Relaxed structures: GeSi7

Films of GeSi7 with (010) faces were cut to different thicknesses. Hydrogen caps every broken bond. Indices refer to the conventional cell of the ordered crystal (Cmm2). On the tetragonal axes of the simpler crystal in which Si and Ge aren't told apart, (010) is of the type {110}. The in-plane lattice was held at the bulk's, and all atoms relaxed.

GeSi7 (Cmm2), relaxed in PBE (GPAW):
{"group": "Cmm2", "cell": {"a": 3.89, "b": 9.5, "c": 9.559}, "sites": [["Ge", "2b", 0, 0.5, 0.3208], ["Si", "2a", 0, 0, 0.1731], ["Si", "2a", 0, 0, 0.8209], ["Si", "2b", 0, 0.5, 0.6802], ["Si", "4e", 0, 0.179, 0.9973], ["Si", "4e", 0, 0.3203, 0.5052]]}

The (010) surface of GeSi7 (Cmm2), 4.7 Å film, hydrogen-capped, relaxed in PBE (GPAW):
16
Lattice="9.5585 0 0 0 3.8899 0 0 0 18.0732" pbc="T T F"
H 0.028 0.793 6.426
H 4.728 1.153 6.411
H 4.728 2.737 6.411
H 0.028 3.097 6.426
Si 4.734 0 7.34
Si 0.025 1.945 7.356
Si 3.06 0 9.037
Ge 6.488 0 9.037
Si 1.717 1.945 9.037
Si 7.896 1.945 9.037
Si 4.734 0 10.733
Si 0.025 1.945 10.717
H 0.028 0.793 11.648
H 0.028 3.097 11.648
H 4.728 1.153 11.662
H 4.728 2.737 11.662

The (010) surface of GeSi7 (Cmm2), 9.5 Å film, hydrogen-capped, relaxed in PBE (GPAW):
24
Lattice="9.5585 0 0 0 3.8899 0 0 0 22.8158" pbc="T T F"
H 0.005 0.79 6.435
H 4.749 1.156 6.413
H 4.749 2.734 6.413
H 0.005 3.1 6.435
Si 4.744 0 7.342
Si 0.012 1.945 7.364
Si 3.059 0 9.02
Ge 6.49 0 9.042
Si 1.717 1.945 9.023
Si 7.899 1.945 9.052
Si 4.72 0 10.742
Si 0.039 1.945 10.737
Si 0.039 0 12.079
Si 4.72 1.945 12.074
Si 1.717 0 13.793
Si 7.899 0 13.763
Si 3.059 1.945 13.796
Ge 6.49 1.945 13.774
Si 0.012 0 15.452
Si 4.744 1.945 15.474
H 4.749 0.789 16.403
H 0.005 1.155 16.381
H 0.005 2.735 16.381
H 4.749 3.101 16.403

The (010) surface of GeSi7 (Cmm2), 14.2 Å film, hydrogen-capped, relaxed in PBE (GPAW):
32
Lattice="9.5585 0 0 0 3.8899 0 0 0 27.5583" pbc="T T F"
H 0.022 0.79 6.432
H 4.732 1.156 6.411
H 4.732 2.734 6.411
H 0.022 3.1 6.432
Si 4.733 0 7.339
Si 0.022 1.945 7.362
Si 3.059 0 9.029
Ge 6.49 0 9.028
Si 1.715 1.945 9.033
Si 7.899 1.945 9.04
Si 4.731 0 10.741
Si 0.027 1.945 10.738
Si 0.028 0 12.083
Si 4.73 1.945 12.074
Si 1.716 0 13.779
Si 7.904 0 13.779
Si 3.059 1.945 13.779
Ge 6.493 1.945 13.779
Si 0.028 0 15.475
Si 4.73 1.945 15.484
Si 4.731 0 16.817
Si 0.027 1.945 16.82
Si 3.059 0 18.53
Ge 6.49 0 18.53
Si 1.715 1.945 18.525
Si 7.899 1.945 18.518
Si 4.733 0 20.219
Si 0.022 1.945 20.196
H 0.022 0.79 21.126
H 4.732 1.156 21.148
H 4.732 2.734 21.148
H 0.022 3.1 21.126

The (010) surface of GeSi7 (Cmm2), 19.0 Å film, hydrogen-capped, relaxed in PBE (GPAW):
40
Lattice="9.5585 0 0 0 3.8899 0 0 0 32.3008" pbc="T T F"
H 0.012 0.79 6.431
H 4.741 1.156 6.409
H 4.741 2.734 6.409
H 0.012 3.1 6.431
Si 4.738 0 7.338
Si 0.016 1.945 7.361
Si 3.058 0 9.021
Ge 6.489 0 9.033
Si 1.715 1.945 9.026
Si 7.898 1.945 9.045
Si 4.725 0 10.74
Si 0.034 1.945 10.737
Si 0.034 0 12.082
Si 4.723 1.945 12.072
Si 1.715 0 13.785
Si 7.904 0 13.771
Si 3.058 1.945 13.785
Ge 6.493 1.945 13.77
Si 0.02 0 15.477
Si 4.738 1.945 15.483
Si 4.738 0 16.817
Si 0.02 1.945 16.824
Si 3.058 0 18.516
Ge 6.493 0 18.531
Si 1.715 1.945 18.515
Si 7.904 1.945 18.53
Si 4.723 0 20.228
Si 0.034 1.945 20.219
Si 0.034 0 21.564
Si 4.725 1.945 21.561
Si 1.715 0 23.275
Si 7.898 0 23.256
Si 3.058 1.945 23.279
Ge 6.489 1.945 23.268
Si 0.016 0 24.94
Si 4.738 1.945 24.963
H 4.741 0.789 25.892
H 0.012 1.155 25.87
H 0.012 2.735 25.87
H 4.741 3.1 25.892
